Relaxed structures: SnSi3

In SnSi3, every Sn atom was replaced by C, Ge or Pb. Each began in the structure of SnSi3, and the atoms and the lattice relaxed within its symmetry.

CSi3 (R3m), relaxed in PBEsol (VASP):
{"group": "R3m", "cell": {"a": 3.33, "c": 17.881}, "sites": [["C", "3a", 0, 0, 0.7506], ["Si", "3a", 0, 0, 0.2556], ["Si", "3a", 0, 0, 0.3866], ["Si", "3a", 0, 0, 0.8572]]}

PbSi3 (R3m), relaxed in PBEsol (VASP):
{"group": "R3m", "cell": {"a": 4.076, "c": 20.25}, "sites": [["Pb", "3a", 0, 0, 0.2486], ["Si", "3a", 0, 0, 0.117], ["Si", "3a", 0, 0, 0.6346], ["Si", "3a", 0, 0, 0.7499]]}

PbSi3 (R3m), held on the lattice of SnSi3, relaxed in PBEsol (VASP):
{"group": "R3m", "cell": {"a": 4.033, "c": 19.86}, "sites": [["Pb", "3a", 0, 0, 0.2484], ["Si", "3a", 0, 0, 0.1166], ["Si", "3a", 0, 0, 0.6344], ["Si", "3a", 0, 0, 0.7505]]}
